Relaxed structures: InGa2Al3As6

In InGa2Al3As6, every Al atom was replaced by B or Sb. Each began in the structure of InGa2Al3As6, and the atoms and the lattice relaxed within its symmetry.

InGa2Al3As6 (P3m1), relaxed in r2SCAN (VASP):
{"group": "P3m1", "cell": {"a": 4.05, "c": 20.059}, "sites": [["Al", "1b", "1/3", "2/3", 0.3367], ["Al", "1b", "1/3", "2/3", 0.6635], ["Al", "1c", "2/3", "1/3", 0.5002], ["As", "1b", "1/3", "2/3", 0.1331], ["As", "1b", "1/3", "2/3", 0.4598], ["As", "1b", "1/3", "2/3", 0.7866], ["As", "1c", "2/3", "1/3", 0.2968], ["As", "1c", "2/3", "1/3", 0.6232], ["As", "1c", "2/3", "1/3", 0.9494], ["Ga", "1c", "2/3", "1/3", 0.1738], ["Ga", "1c", "2/3", "1/3", 0.8274], ["In", "1b", "1/3", "2/3", 0.0015]]}

InGa2Al3As6 (P3m1), relaxed in PBEsol (GPAW):
{"group": "P3m1", "cell": {"a": 4.055, "c": 20.053}, "sites": [["Al", "1b", "1/3", "2/3", 0.3366], ["Al", "1b", "1/3", "2/3", 0.6635], ["Al", "1c", "2/3", "1/3", 0.5002], ["As", "1b", "1/3", "2/3", 0.1325], ["As", "1b", "1/3", "2/3", 0.4599], ["As", "1b", "1/3", "2/3", 0.7868], ["As", "1c", "2/3", "1/3", 0.2967], ["As", "1c", "2/3", "1/3", 0.6234], ["As", "1c", "2/3", "1/3", 0.9502], ["Ga", "1c", "2/3", "1/3", 0.1732], ["Ga", "1c", "2/3", "1/3", 0.8276], ["In", "1b", "1/3", "2/3", 0.0015]]}

InGa2Al3As6 (P3m1), relaxed in MS-B86bl (VASP):
{"group": "P3m1", "cell": {"a": 4.084, "c": 20.196}, "sites": [["Al", "1b", "1/3", "2/3", 0.3366], ["Al", "1b", "1/3", "2/3", 0.6637], ["Al", "1c", "2/3", "1/3", 0.5003], ["As", "1b", "1/3", "2/3", 0.1329], ["As", "1b", "1/3", "2/3", 0.4599], ["As", "1b", "1/3", "2/3", 0.7869], ["As", "1c", "2/3", "1/3", 0.2966], ["As", "1c", "2/3", "1/3", 0.6235], ["As", "1c", "2/3", "1/3", 0.9498], ["Ga", "1c", "2/3", "1/3", 0.1731], ["Ga", "1c", "2/3", "1/3", 0.8273], ["In", "1b", "1/3", "2/3", 0.0015]]}

InGa2Al3As6 (P3m1), relaxed in AM05 (SIESTA):
{"group": "P3m1", "cell": {"a": 4.08, "c": 20.161}, "sites": [["Al", "1b", "1/3", "2/3", 0.3367], ["Al", "1b", "1/3", "2/3", 0.6634], ["Al", "1c", "2/3", "1/3", 0.5002], ["As", "1b", "1/3", "2/3", 0.133], ["As", "1b", "1/3", "2/3", 0.4599], ["As", "1b", "1/3", "2/3", 0.7867], ["As", "1c", "2/3", "1/3", 0.2968], ["As", "1c", "2/3", "1/3", 0.6234], ["As", "1c", "2/3", "1/3", 0.9498], ["Ga", "1c", "2/3", "1/3", 0.1734], ["Ga", "1c", "2/3", "1/3", 0.8273], ["In", "1b", "1/3", "2/3", 0.0014]]}

InGa2B3As6 (P3m1), unstable to distortion according to a learned potential, relaxed in r2SCAN (VASP):
{"group": "P3m1", "cell": {"a": 3.716, "c": 18.923}, "sites": [["As", "1b", "1/3", "2/3", 0.1411], ["As", "1b", "1/3", "2/3", 0.4674], ["As", "1b", "1/3", "2/3", 0.7585], ["As", "1c", "2/3", "1/3", 0.322], ["As", "1c", "2/3", "1/3", 0.613], ["As", "1c", "2/3", "1/3", 0.9364], ["B", "1b", "1/3", "2/3", 0.3563], ["B", "1b", "1/3", "2/3", 0.648], ["B", "1c", "2/3", "1/3", 0.5022], ["Ga", "1c", "2/3", "1/3", 0.1927], ["Ga", "1c", "2/3", "1/3", 0.8097], ["In", "1b", "1/3", "2/3", 0.0045]]}

InGa2B3As6 (P3m1), unstable to distortion according to a learned potential, relaxed in PBEsol (GPAW):
{"group": "P3m1", "cell": {"a": 3.698, "c": 18.961}, "sites": [["As", "1b", "1/3", "2/3", 0.1413], ["As", "1b", "1/3", "2/3", 0.4681], ["As", "1b", "1/3", "2/3", 0.7557], ["As", "1c", "2/3", "1/3", 0.3246], ["As", "1c", "2/3", "1/3", 0.6119], ["As", "1c", "2/3", "1/3", 0.9362], ["B", "1b", "1/3", "2/3", 0.3574], ["B", "1b", "1/3", "2/3", 0.6456], ["B", "1c", "2/3", "1/3", 0.5014], ["Ga", "1c", "2/3", "1/3", 0.1952], ["Ga", "1c", "2/3", "1/3", 0.8087], ["In", "1b", "1/3", "2/3", 0.006]]}

InGa2B3As6 (P3m1), unstable to distortion according to a learned potential, relaxed in MS-B86bl (VASP):
{"group": "P3m1", "cell": {"a": 3.724, "c": 19.009}, "sites": [["As", "1b", "1/3", "2/3", 0.1415], ["As", "1b", "1/3", "2/3", 0.4674], ["As", "1b", "1/3", "2/3", 0.7581], ["As", "1c", "2/3", "1/3", 0.3224], ["As", "1c", "2/3", "1/3", 0.6128], ["As", "1c", "2/3", "1/3", 0.9365], ["B", "1b", "1/3", "2/3", 0.3564], ["B", "1b", "1/3", "2/3", 0.6474], ["B", "1c", "2/3", "1/3", 0.5018], ["Ga", "1c", "2/3", "1/3", 0.193], ["Ga", "1c", "2/3", "1/3", 0.8096], ["In", "1b", "1/3", "2/3", 0.0051]]}

InGa2B3As6 (P3m1), unstable to distortion according to a learned potential, relaxed in AM05 (SIESTA):
{"group": "P3m1", "cell": {"a": 3.732, "c": 19.025}, "sites": [["As", "1b", "1/3", "2/3", 0.1416], ["As", "1b", "1/3", "2/3", 0.4678], ["As", "1b", "1/3", "2/3", 0.7574], ["As", "1c", "2/3", "1/3", 0.3232], ["As", "1c", "2/3", "1/3", 0.6127], ["As", "1c", "2/3", "1/3", 0.9363], ["B", "1b", "1/3", "2/3", 0.3566], ["B", "1b", "1/3", "2/3", 0.6469], ["B", "1c", "2/3", "1/3", 0.5017], ["Ga", "1c", "2/3", "1/3", 0.1938], ["Ga", "1c", "2/3", "1/3", 0.8091], ["In", "1b", "1/3", "2/3", 0.005]]}

InGa2Sb3As6 (P3m1), unstable to distortion according to a learned potential, relaxed in r2SCAN (VASP):
{"group": "P3m1", "cell": {"a": 4.025, "c": 25.383}, "sites": [["As", "1b", "1/3", "2/3", 0.1079], ["As", "1b", "1/3", "2/3", 0.4485], ["As", "1b", "1/3", "2/3", 0.8321], ["As", "1c", "2/3", "1/3", 0.2391], ["As", "1c", "2/3", "1/3", 0.6518], ["As", "1c", "2/3", "1/3", 0.9612], ["Ga", "1c", "2/3", "1/3", 0.1387], ["Ga", "1c", "2/3", "1/3", 0.863], ["In", "1b", "1/3", "2/3", 0.0022], ["Sb", "1b", "1/3", "2/3", 0.2941], ["Sb", "1b", "1/3", "2/3", 0.7085], ["Sb", "1c", "2/3", "1/3", 0.5049]]}

InGa2Sb3As6 (P3m1), unstable to distortion according to a learned potential, relaxed in PBEsol (GPAW):
{"group": "P3m1", "cell": {"a": 4.028, "c": 24.153}, "sites": [["As", "1b", "1/3", "2/3", 0.112], ["As", "1b", "1/3", "2/3", 0.4487], ["As", "1b", "1/3", "2/3", 0.8224], ["As", "1c", "2/3", "1/3", 0.2504], ["As", "1c", "2/3", "1/3", 0.6399], ["As", "1c", "2/3", "1/3", 0.9592], ["Ga", "1c", "2/3", "1/3", 0.1452], ["Ga", "1c", "2/3", "1/3", 0.8563], ["In", "1b", "1/3", "2/3", 0.0022], ["Sb", "1b", "1/3", "2/3", 0.3082], ["Sb", "1b", "1/3", "2/3", 0.6999], ["Sb", "1c", "2/3", "1/3", 0.5077]]}

InGa2Sb3As6 (P3m1), unstable to distortion according to a learned potential, relaxed in AM05 (SIESTA):
{"group": "P3m1", "cell": {"a": 4.074, "c": 24.722}, "sites": [["As", "1b", "1/3", "2/3", 0.1106], ["As", "1b", "1/3", "2/3", 0.4487], ["As", "1b", "1/3", "2/3", 0.8265], ["As", "1c", "2/3", "1/3", 0.2462], ["As", "1c", "2/3", "1/3", 0.644], ["As", "1c", "2/3", "1/3", 0.9602], ["Ga", "1c", "2/3", "1/3", 0.1424], ["Ga", "1c", "2/3", "1/3", 0.8589], ["In", "1b", "1/3", "2/3", 0.0018], ["Sb", "1b", "1/3", "2/3", 0.3029], ["Sb", "1b", "1/3", "2/3", 0.7029], ["Sb", "1c", "2/3", "1/3", 0.5068]]}

InGa2Sb3As6 (P3m1), held on the lattice of InGa2Al3As6, relaxed in r2SCAN (VASP):
{"group": "P3m1", "cell": {"a": 4.05, "c": 20.061}, "sites": [["As", "1b", "1/3", "2/3", 0.1463], ["As", "1b", "1/3", "2/3", 0.4459], ["As", "1b", "1/3", "2/3", 0.8514], ["As", "1c", "2/3", "1/3", 0.2508], ["As", "1c", "2/3", "1/3", 0.6394], ["As", "1c", "2/3", "1/3", 0.9606], ["Ga", "1c", "2/3", "1/3", 0.1033], ["Ga", "1c", "2/3", "1/3", 0.8133], ["In", "1b", "1/3", "2/3", 0.0085], ["Sb", "1b", "1/3", "2/3", 0.3139], ["Sb", "1b", "1/3", "2/3", 0.7077], ["Sb", "1c", "2/3", "1/3", 0.511]]}

InGa2Sb3As6 (P3m1), held on the lattice of InGa2Al3As6, relaxed in PBEsol (GPAW):
{"group": "P3m1", "cell": {"a": 4.054, "c": 20.057}, "sites": [["As", "1b", "1/3", "2/3", 0.1502], ["As", "1b", "1/3", "2/3", 0.4459], ["As", "1b", "1/3", "2/3", 0.8537], ["As", "1c", "2/3", "1/3", 0.2492], ["As", "1c", "2/3", "1/3", 0.6402], ["As", "1c", "2/3", "1/3", 0.9578], ["Ga", "1c", "2/3", "1/3", 0.1018], ["Ga", "1c", "2/3", "1/3", 0.8095], ["In", "1b", "1/3", "2/3", 0.01], ["Sb", "1b", "1/3", "2/3", 0.3136], ["Sb", "1b", "1/3", "2/3", 0.7089], ["Sb", "1c", "2/3", "1/3", 0.5111]]}

InGa2Sb3As6 (P3m1), held on the lattice of InGa2Al3As6, relaxed in AM05 (SIESTA):
{"group": "P3m1", "cell": {"a": 4.079, "c": 20.166}, "sites": [["As", "1b", "1/3", "2/3", 0.1484], ["As", "1b", "1/3", "2/3", 0.4462], ["As", "1b", "1/3", "2/3", 0.8541], ["As", "1c", "2/3", "1/3", 0.248], ["As", "1c", "2/3", "1/3", 0.6413], ["As", "1c", "2/3", "1/3", 0.958], ["Ga", "1c", "2/3", "1/3", 0.1003], ["Ga", "1c", "2/3", "1/3", 0.8103], ["In", "1b", "1/3", "2/3", 0.0097], ["Sb", "1b", "1/3", "2/3", 0.3133], ["Sb", "1b", "1/3", "2/3", 0.7104], ["Sb", "1c", "2/3", "1/3", 0.512]]}
